Relaxed structures: RbKNaSb

In RbKNaSb, one Sb atom in 8 was replaced by P, Sn or Bi. All runs used one cell of 32 atoms, in which the atoms and the lattice relaxed.

P substituting for Sb in RbKNaSb (F-43m), 1 in 8, relaxed in r2SCAN:
{"group": "F-43m", "cell": {"a": 16.278}, "sites": [["K", "16e", 0.1243, 0.1243, 0.1243], ["K", "16e", 0.1305, 0.1305, 0.6305], ["Na", "16e", 0.1229, 0.1229, 0.3771], ["Na", "16e", 0.1279, 0.1279, 0.8721], ["P", "4d", 0.25, 0.25, 0.75], ["Rb", "4a", 0, 0, 0], ["Rb", "4b", 0, 0, 0.5], ["Rb", "24g", 0.0026, 0.25, 0.25], ["Sb", "4c", 0.25, 0.25, 0.25], ["Sb", "24f", 0, 0, 0.2509]]}

P substituting for Sb in RbKNaSb (F-43m), 1 in 8, relaxed in PBEsol:
{"group": "F-43m", "cell": {"a": 16.151}, "sites": [["K", "16e", 0.1242, 0.1242, 0.1242], ["K", "16e", 0.1305, 0.1305, 0.6305], ["Na", "16e", 0.1229, 0.1229, 0.3771], ["Na", "16e", 0.1281, 0.1281, 0.8719], ["P", "4d", 0.25, 0.25, 0.75], ["Rb", "4a", 0, 0, 0], ["Rb", "4b", 0, 0, 0.5], ["Rb", "24g", 0.0031, 0.25, 0.25], ["Sb", "4c", 0.25, 0.25, 0.25], ["Sb", "24f", 0, 0, 0.2509]]}

Sn substituting for Sb in RbKNaSb (F-43m), 1 in 8, spin-polarized, relaxed in r2SCAN:
{"group": "F-43m", "cell": {"a": 16.467}, "sites": [["K", "16e", 0.1242, 0.1242, 0.6242], ["K", "16e", 0.125, 0.125, 0.125], ["Na", "16e", 0.1244, 0.1244, 0.8756], ["Na", "16e", 0.1249, 0.1249, 0.3751], ["Rb", "4a", 0, 0, 0], ["Rb", "4b", 0, 0, 0.5], ["Rb", "24g", 0.0014, 0.25, 0.25], ["Sb", "4c", 0.25, 0.25, 0.25], ["Sb", "24f", 0, 0, 0.25], ["Sn", "4d", 0.25, 0.25, 0.75]]}

Sn substituting for Sb in RbKNaSb (F-43m), 1 in 8, spin-polarized, relaxed in PBEsol:
{"group": "F-43m", "cell": {"a": 16.336}, "sites": [["K", "16e", 0.1242, 0.1242, 0.6242], ["K", "16e", 0.1249, 0.1249, 0.1249], ["Na", "16e", 0.1246, 0.1246, 0.8754], ["Na", "16e", 0.1248, 0.1248, 0.3752], ["Rb", "4a", 0, 0, 0], ["Rb", "4b", 0, 0, 0.5], ["Rb", "24g", 0.0014, 0.25, 0.25], ["Sb", "4c", 0.25, 0.25, 0.25], ["Sb", "24f", 0, 0, 0.25], ["Sn", "4d", 0.25, 0.25, 0.75]]}

Bi substituting for Sb in RbKNaSb (F-43m), 1 in 8, relaxed in r2SCAN:
{"group": "F-43m", "cell": {"a": 16.435}, "sites": [["Bi", "4d", 0.25, 0.25, 0.75], ["K", "16e", 0.1242, 0.1242, 0.6242], ["K", "16e", 0.1251, 0.1251, 0.1251], ["Na", "16e", 0.1242, 0.1242, 0.8758], ["Na", "16e", 0.1252, 0.1252, 0.3748], ["Rb", "4a", 0, 0, 0], ["Rb", "4b", 0, 0, 0.5], ["Rb", "24g", 0.0003, 0.25, 0.25], ["Sb", "4c", 0.25, 0.25, 0.25], ["Sb", "24f", 0, 0, 0.2498]]}

Bi substituting for Sb in RbKNaSb (F-43m), 1 in 8, relaxed in PBEsol:
{"group": "F-43m", "cell": {"a": 16.305}, "sites": [["Bi", "4d", 0.25, 0.25, 0.75], ["K", "16e", 0.1241, 0.1241, 0.6241], ["K", "16e", 0.1251, 0.1251, 0.1251], ["Na", "16e", 0.1242, 0.1242, 0.8758], ["Na", "16e", 0.1252, 0.1252, 0.3748], ["Rb", "4a", 0, 0, 0], ["Rb", "4b", 0, 0, 0.5], ["Rb", "24g", 0.0002, 0.25, 0.25], ["Sb", "4c", 0.25, 0.25, 0.25], ["Sb", "24f", 0, 0, 0.2498]]}
